Relaxed structures: BaSrCuO3

In BaSrCuO3, every Ba atom was replaced by Ca, Cd or Pb. Each began in the structure of BaSrCuO3, and the atoms and the lattice relaxed within its symmetry.

CaSrCuO3 (Imm2), relaxed in LDA (GPAW):
{"group": "Imm2", "cell": {"a": 3.32, "b": 3.818, "c": 12.141}, "sites": [["Ca", "2b", 0, 0.5, 0.6471], ["Cu", "2b", 0, 0.5, 0.9999], ["O", "2a", 0, 0, 0.0066], ["O", "2b", 0, 0.5, 0.1553], ["O", "2b", 0, 0.5, 0.8397], ["Sr", "2b", 0, 0.5, 0.3514]]}

PbSrCuO3 (Imm2), relaxed in LDA (GPAW):
{"group": "Imm2", "cell": {"a": 3.462, "b": 3.891, "c": 12.5}, "sites": [["Cu", "2b", 0, 0.5, 0.0003], ["O", "2a", 0, 0, 0.9984], ["O", "2b", 0, 0.5, 0.1534], ["O", "2b", 0, 0.5, 0.848], ["Pb", "2b", 0, 0.5, 0.6485], ["Sr", "2b", 0, 0.5, 0.3514]]}

PbSrCuO3 (Imm2), held on the lattice of BaSrCuO3, relaxed in LDA (GPAW):
{"group": "Imm2", "cell": {"a": 3.609, "b": 3.978, "c": 12.602}, "sites": [["Cu", "2b", 0, 0.5, 0.0005], ["O", "2a", 0, 0, 0.9988], ["O", "2b", 0, 0.5, 0.1525], ["O", "2b", 0, 0.5, 0.8489], ["Pb", "2b", 0, 0.5, 0.6472], ["Sr", "2b", 0, 0.5, 0.352]]}
